Relaxed structures: ZnS

Biaxial strain was applied to ZnS in the (001) plane. Positive strain is tensile. The atoms and the rest of the lattice relaxed, so that the only stress is the imposed one.

ZnS (F-43m), relaxed in rev-vdW-DF2 (VASP):
{"group": "F-43m", "cell": {"a": 5.412}, "sites": [["S", "4d", 0.25, 0.25, 0.75], ["Zn", "4a", 0, 0, 0]]}

ZnS (F-43m), -0.8% biaxial strain in the (001) plane, relaxed in PBEsol (Quantum ESPRESSO) (doubtful):
{"group": "I-4m2", "cell": {"a": 3.753, "c": 5.403}, "sites": [["S", "2d", 0, 0.5, 0.75], ["Zn", "2a", 0, 0, 0]]}

ZnS (F-43m), -0.8% biaxial strain in the (001) plane, relaxed in rev-vdW-DF2 (VASP):
{"group": "I-4m2", "cell": {"a": 3.796, "c": 5.464}, "sites": [["S", "2d", 0, 0.5, 0.75], ["Zn", "2a", 0, 0, 0]]}

ZnS (F-43m), -0.8% biaxial strain in the (001) plane, relaxed in r2SCAN (VASP):
{"group": "I-4m2", "cell": {"a": 3.78, "c": 5.442}, "sites": [["S", "2d", 0, 0.5, 0.75], ["Zn", "2a", 0, 0, 0]]}

ZnS (F-43m), +0.8% biaxial strain in the (001) plane, relaxed in PBEsol (Quantum ESPRESSO) (doubtful):
{"group": "I-4m2", "cell": {"a": 3.814, "c": 5.298}, "sites": [["S", "2d", 0, 0.5, 0.75], ["Zn", "2a", 0, 0, 0]]}

ZnS (F-43m), +0.8% biaxial strain in the (001) plane, relaxed in rev-vdW-DF2 (VASP):
{"group": "I-4m2", "cell": {"a": 3.857, "c": 5.359}, "sites": [["S", "2d", 0, 0.5, 0.75], ["Zn", "2a", 0, 0, 0]]}

ZnS (F-43m), +0.8% biaxial strain in the (001) plane, relaxed in r2SCAN (VASP):
{"group": "I-4m2", "cell": {"a": 3.841, "c": 5.335}, "sites": [["S", "2d", 0, 0.5, 0.75], ["Zn", "2a", 0, 0, 0]]}

ZnS (F-43m), +1.6% biaxial strain in the (001) plane, relaxed in PBEsol (Quantum ESPRESSO) (doubtful):
{"group": "I-4m2", "cell": {"a": 3.844, "c": 5.244}, "sites": [["S", "2d", 0, 0.5, 0.75], ["Zn", "2a", 0, 0, 0]]}

ZnS (F-43m), +1.6% biaxial strain in the (001) plane, relaxed in rev-vdW-DF2 (VASP):
{"group": "I-4m2", "cell": {"a": 3.888, "c": 5.306}, "sites": [["S", "2c", 0, 0.5, 0.25], ["Zn", "2a", 0, 0, 0]]}

ZnS (F-43m), +1.6% biaxial strain in the (001) plane, relaxed in r2SCAN (VASP):
{"group": "I-4m2", "cell": {"a": 3.872, "c": 5.283}, "sites": [["S", "2d", 0, 0.5, 0.75], ["Zn", "2a", 0, 0, 0]]}

ZnS (F-43m), +1.6% biaxial strain in the (001) plane, other dimensions held, relaxed in PBEsol (Quantum ESPRESSO) (doubtful):
{"group": "I-4m2", "cell": {"a": 3.844, "c": 5.351}, "sites": [["S", "2d", 0, 0.5, 0.75], ["Zn", "2a", 0, 0, 0]]}

ZnS (F-43m), +1.6% biaxial strain in the (001) plane, other dimensions held, relaxed in rev-vdW-DF2 (VASP):
{"group": "I-4m2", "cell": {"a": 3.888, "c": 5.412}, "sites": [["S", "2c", 0, 0.5, 0.25], ["Zn", "2a", 0, 0, 0]]}

ZnS (F-43m), +1.6% biaxial strain in the (001) plane, other dimensions held, relaxed in r2SCAN (VASP):
{"group": "I-4m2", "cell": {"a": 3.872, "c": 5.389}, "sites": [["S", "2d", 0, 0.5, 0.75], ["Zn", "2a", 0, 0, 0]]}
